SnGe7As8Se8 (P2)

This crystal was built from GeAsSe (Pnna) by replacing 12.5% of the Ge by Sn in an ordered pattern.

Method
We optimised the atoms and lattice with plane-wave r2SCAN+D3(BJ) in our DFT code, keeping the symmetry. We then ran the hybrid HSE06+D3(BJ) (VASP) on the result. For comparison we relaxed it with rVV10 (our DFT code).

Computing times, on virtual CPUs of a shared AMD EPYC server
Method | k-points | One run
r2SCAN+D3(BJ) (our DFT code) | 4×2×2 | 90 s on 2 CPUs
rVV10 (our DFT code) | 4×2×2 | 64 s on 2 CPUs
HSE06+D3(BJ) (VASP) | 2×1×1 | not given
DD-r2SCANH (our DFT code) | 2×1×1 | 54 s on 2 CPUs
One run is the wall time to compute the 24-atom cell from scratch, at fixed geometry with those k-points, plus any analysis of its bands, orbitals and charges, which differs between methods. One run of DD-r2SCANH (our DFT code) leaves out the run for its permittivity.

Properties
Method | Band gap (eV) | Formation energy (eV/atom) | Volume per atom (Å³) | Bulk modulus (GPa)
r2SCAN+D3(BJ) | 1.81 | −0.204 | 26.17 | n/a
HSE06+D3(BJ) | 2.26 | n/a | n/a | n/a
rVV10 | 1.02 | −0.147 | 27.13 | 28

In r2SCAN+D3(BJ) the gap is indirect; the valence edge is mainly As p and Se p.

Stability
At 0 K, r2SCAN+D3(BJ) finds no imaginary vibration at the zone centre. Its r2SCAN+D3(BJ) energy of mixing from GeAsSe and SnAsSe in the Pnna structure is +4 meV/atom.

Structure
data_SnGe7As8Se8
_symmetry_space_group_name_H-M 'P2'
_symmetry_Int_Tables_number 3
_cell_length_a 5.151
_cell_length_b 11.927
_cell_length_c 10.222
_cell_angle_alpha 90
_cell_angle_beta 90.03
_cell_angle_gamma 90
loop_
_atom_site_label
_atom_site_fract_x
_atom_site_fract_y
_atom_site_fract_z
Sn1 0.5 0.2336 0
Ge1 0 0.765 0
Ge2 0.5 0.2668 0.5
Ge3 0 0.733 0.5
Ge4 0.0456 0.2522 0.2529
Ge5 0.5461 0.7485 0.2501
As1 0.3303 0.866 0.4153
As2 0.1713 0.1347 0.5838
As3 0.3301 0.6315 0.0847
As4 0.8426 0.3763 0.0903
Se1 0.3274 0.3901 0.3429
Se2 0.1767 0.6097 0.6571
Se3 0.304 0.1039 0.1679
Se4 0.8195 0.888 0.1565